Relaxed structures: BaSrBiF2

Films of BaSrBiF2 with (100) faces were cut to different thicknesses. Each has the bulk's composition, and bare surfaces. The in-plane lattice was held at the bulk's, and all atoms relaxed.

BaSrBiF2 (I4mm), relaxed in LDA (SIESTA):
{"group": "I4mm", "cell": {"a": 4.091, "c": 14.592}, "sites": [["Ba", "2a", 0, 0, 0.0007], ["Bi", "2a", 0, 0, 0.3453], ["F", "4b", 0, 0.5, 0.1084], ["Sr", "2a", 0, 0, 0.6995]]}

The (100) surface of BaSrBiF2 (I4mm), 4.1 Å film, relaxed in PBEsol (Quantum ESPRESSO):
10
Lattice="14.7945 0 0 0 4.127 0 0 0 15.062" pbc="T T F"
Bi 5.1 0 5.339
Ba 7.791 2.064 6.158
Sr 2.595 2.064 6.305
F 1.357 0 6.522
F 9.228 0 6.511
F 8.754 2.064 8.54
F 1.831 2.064 8.551
Sr 9.992 0 8.757
Ba 0.394 0 8.904
Bi 12.497 2.064 9.723

The (100) surface of BaSrBiF2 (I4mm), 4.1 Å film, relaxed in LDA (SIESTA):
10
Lattice="14.5947 0 0 0 4.0907 0 0 0 15.062" pbc="T T F"
Bi 5.035 0 5.628
Ba 7.727 2.045 6.143
Sr 2.529 2.045 6.332
F 1.286 0 6.545
F 9.141 0 6.48
F 8.584 2.045 8.517
F 1.843 2.045 8.582
Sr 9.826 0 8.73
Ba 0.43 0 8.919
Bi 12.333 2.045 9.435

The (100) surface of BaSrBiF2 (I4mm), 6.2 Å film, relaxed in PBEsol (Quantum ESPRESSO):
15
Lattice="14.7945 0 0 0 4.127 0 0 0 17.124" pbc="T T F"
F 1.969 0 6.367
F 8.701 0 6.485
Ba 7.376 2.064 6.475
Sr 3.033 2.064 6.627
Bi 12.462 2.064 7.048
Ba 0.117 0 8.562
Bi 5.184 0 8.562
Sr 10.135 0 8.562
F 1.743 2.064 8.562
F 8.745 2.064 8.562
Bi 12.462 2.064 10.076
Sr 3.033 2.064 10.497
F 8.701 0 10.639
Ba 7.376 2.064 10.649
F 1.969 0 10.757

The (100) surface of BaSrBiF2 (I4mm), 6.2 Å film, relaxed in LDA (SIESTA):
15
Lattice="14.5947 0 0 0 4.0907 0 0 0 17.124" pbc="T T F"
F 1.956 0 6.337
F 8.579 0 6.49
Ba 7.295 2.045 6.506
Sr 2.99 2.045 6.661
Bi 12.281 2.045 7.028
Ba 0.081 0 8.562
Bi 5.114 0 8.562
Sr 10.04 0 8.562
F 1.697 2.045 8.562
F 8.617 2.045 8.562
Bi 12.281 2.045 10.096
Sr 2.99 2.045 10.463
F 8.579 0 10.634
Ba 7.295 2.045 10.618
F 1.956 0 10.787

The (100) surface of BaSrBiF2 (I4mm), 8.2 Å film, relaxed in PBEsol (Quantum ESPRESSO):
20
Lattice="14.7945 0 0 0 4.127 0 0 0 19.1861" pbc="T T F"
F 2.053 0 6.388
F 8.646 0 6.508
Ba 7.295 2.064 6.611
Sr 3.159 2.064 6.71
Bi 12.418 2.064 7.139
Ba 0.145 0 8.303
Sr 10.138 0 8.454
F 1.704 2.064 8.523
F 8.817 2.064 8.603
Bi 5.164 0 8.864
Bi 12.561 2.064 10.322
F 1.42 0 10.583
F 9.101 0 10.663
Sr 2.741 2.064 10.732
Ba 7.542 2.064 10.883
Bi 5.021 0 12.047
Sr 10.557 0 12.476
Ba 14.692 0 12.575
F 1.248 2.064 12.678
F 9.45 2.064 12.798

The (100) surface of BaSrBiF2 (I4mm), 8.2 Å film, relaxed in LDA (SIESTA):
20
Lattice="14.5947 0 0 0 4.0907 0 0 0 19.1861" pbc="T T F"
F 2.003 0 6.412
F 8.555 0 6.531
Ba 7.234 2.045 6.678
Sr 3.096 2.045 6.809
Bi 12.246 2.045 6.957
Ba 0.09 0 8.316
Sr 10.066 0 8.455
F 1.628 2.045 8.575
F 8.721 2.045 8.63
Bi 5.094 0 8.743
Bi 12.392 2.045 10.443
F 1.423 0 10.556
F 8.926 0 10.611
Sr 2.769 2.045 10.731
Ba 7.388 2.045 10.87
Bi 4.949 0 12.229
Sr 10.394 0 12.377
Ba 14.532 0 12.508
F 1.258 2.045 12.655
F 9.301 2.045 12.774
